Relaxed structures: CoNiGeSi

Films of CoNiGeSi with (010) faces were cut to different thicknesses. Each has the bulk's composition, and bare surfaces. Indices refer to the conventional cell of the ordered crystal (P21/m). The in-plane lattice was held at the bulk's, and all atoms relaxed.

The (010) surface of CoNiGeSi (P21/m), 6.5 Å film, relaxed in PBEsol (VASP):
16
Lattice="5.849 -0.0019 0 -0.036 5.1864 0 0 0 17.8766" pbc="T T F"
Ge 2.53 0.896 6.47
Co 4.69 0.095 6.681
Ni 4.087 2.616 6.672
Si 0.227 3.613 6.663
Ni 1.683 2.548 8.01
Co 1.06 5.157 8.085
Si 5.387 1.587 8.188
Ge 3.32 4.195 8.164
Ge 2.493 0.99 9.712
Si 0.426 3.598 9.689
Co 4.753 0.028 9.792
Ni 4.13 2.637 9.867
Si 5.586 1.571 11.214
Ni 1.726 2.568 11.205
Co 1.123 5.09 11.196
Ge 3.283 4.288 11.406

The (010) surface of CoNiGeSi (P21/m), 9.8 Å film, relaxed in PBEsol (VASP):
24
Lattice="5.849 -0.0019 0 -0.036 5.1864 0 0 0 21.1277" pbc="T T F"
Ge 2.533 0.908 6.473
Co 4.699 0.1 6.684
Ni 4.091 2.609 6.706
Si 0.22 3.598 6.687
Ni 1.701 2.554 8.056
Ge 3.307 4.218 8.149
Co 1.068 5.147 8.055
Si 5.432 1.581 8.175
Co 4.761 0.039 9.732
Ge 2.438 0.964 9.743
Si 0.441 3.627 9.735
Ni 4.119 2.605 9.765
Si 5.371 1.558 11.392
Ni 1.694 2.58 11.362
Ge 3.375 4.22 11.385
Co 1.052 5.146 11.396
Ge 2.506 0.966 12.978
Si 0.381 3.604 12.953
Co 4.745 0.038 13.073
Ni 4.112 2.631 13.071
Si 5.593 1.587 14.44
Ni 1.722 2.575 14.422
Co 1.114 5.084 14.444
Ge 3.28 4.277 14.655
